Relaxed structures: FeTe

One point defect at a time was put into FeTe: Fe vacancy; Fe-on-Te antisite; Fe interstitial. The perfect cell has 32 atoms. Its lattice was held, and the atoms relaxed.

FeTe (P4/nmm), spin-polarized, relaxed in r2SCAN+rVV10:
{"group": "P4/nmm", "origin": 2, "cell": {"a": 3.597, "c": 6.881}, "sites": [["Fe", "2a", 0.25, 0.75, 0], ["Te", "2c", 0.25, 0.25, 0.7232]]}

A neutral Fe vacancy in FeTe (P4/nmm), 32-atom cell, spin-polarized, relaxed in r2SCAN+rVV10:
{"group": "I-42m", "cell": {"a": 10.174, "c": 13.762}, "sites": [["Fe", "2b", 0, 0, 0.5], ["Fe", "4c", 0, 0.5, 0], ["Fe", "8f", 0, 0.2582, 0], ["Fe", "8g", 0, 0.2501, 0.5], ["Fe", "8i", 0.2459, 0.2459, 0.4974], ["Te", "8i", 0.1176, 0.1176, 0.8698], ["Te", "8i", 0.1235, 0.1235, 0.3598], ["Te", "16j", 0.1246, 0.3721, 0.6394]]}

A neutral Fe vacancy in FeTe (P4/nmm), 32-atom cell, spin-polarized, relaxed in rVV10:
{"group": "I-42m", "cell": {"a": 10.354, "c": 13.333}, "sites": [["Fe", "2b", 0, 0, 0.5], ["Fe", "4c", 0, 0.5, 0], ["Fe", "8f", 0, 0.2534, 0], ["Fe", "8g", 0, 0.2508, 0.5], ["Fe", "8i", 0.2485, 0.2485, 0.4993], ["Te", "8i", 0.1206, 0.1206, 0.8682], ["Te", "8i", 0.1255, 0.1255, 0.3619], ["Te", "16j", 0.126, 0.3725, 0.1388]]}

A neutral Fe-on-Te antisite in FeTe (P4/nmm), 32-atom cell, spin-polarized, relaxed in r2SCAN+rVV10:
{"group": "I4mm", "cell": {"a": 10.174, "c": 13.762}, "sites": [["Fe", "2a", 0, 0, 0.7428], ["Fe", "8c", 0.1223, 0.1223, 0.6154], ["Fe", "8c", 0.1269, 0.1269, 0.1346], ["Fe", "16e", 0.1246, 0.3733, 0.6256], ["Te", "2a", 0, 0, 0.2726], ["Te", "4b", 0, 0.5, 0.2634], ["Te", "8c", 0.2324, 0.2324, 0.7648], ["Te", "8d", 0, 0.2429, 0.9922], ["Te", "8d", 0, 0.2566, 0.4814]]}

A neutral Fe-on-Te antisite in FeTe (P4/nmm), 32-atom cell, spin-polarized, relaxed in rVV10:
{"group": "I4mm", "cell": {"a": 10.354, "c": 13.333}, "sites": [["Fe", "2a", 0, 0, 0.7436], ["Fe", "8c", 0.1213, 0.1213, 0.6196], ["Fe", "8c", 0.1271, 0.1271, 0.132], ["Fe", "16e", 0.1245, 0.3743, 0.6253], ["Te", "2a", 0, 0, 0.2688], ["Te", "4b", 0, 0.5, 0.2647], ["Te", "8c", 0.2378, 0.2378, 0.765], ["Te", "8d", 0, 0.2445, 0.9902], ["Te", "8d", 0, 0.2546, 0.4821]]}

A neutral Fe interstitial in FeTe (P4/nmm), 32-atom cell, spin-polarized, relaxed in r2SCAN+rVV10:
{"group": "I4mm", "cell": {"a": 10.174, "c": 13.762}, "sites": [["Fe", "2a", 0, 0, 0.5145], ["Fe", "8c", 0.1238, 0.1238, 0.3798], ["Fe", "8c", 0.1242, 0.1242, 0.8687], ["Fe", "16e", 0.1234, 0.3735, 0.8767], ["Te", "2a", 0, 0, 0.2386], ["Te", "2a", 0, 0, 0.7288], ["Te", "4b", 0, 0.5, 0.2386], ["Te", "8c", 0.2448, 0.2448, 0.2374], ["Te", "8d", 0, 0.2402, 0.0111], ["Te", "8d", 0, 0.2639, 0.5198]]}

A neutral Fe interstitial in FeTe (P4/nmm), 32-atom cell, spin-polarized, relaxed in rVV10:
{"group": "I4mm", "cell": {"a": 10.354, "c": 13.333}, "sites": [["Fe", "2a", 0, 0, 0.5046], ["Fe", "8c", 0.1248, 0.1248, 0.8716], ["Fe", "8c", 0.1258, 0.1258, 0.3787], ["Fe", "16e", 0.1259, 0.3741, 0.876], ["Te", "2a", 0, 0, 0.2367], ["Te", "2a", 0, 0, 0.732], ["Te", "4b", 0, 0.5, 0.2382], ["Te", "8c", 0.2476, 0.2476, 0.2357], ["Te", "8d", 0, 0.2463, 0.0127], ["Te", "8d", 0, 0.2611, 0.522]]}
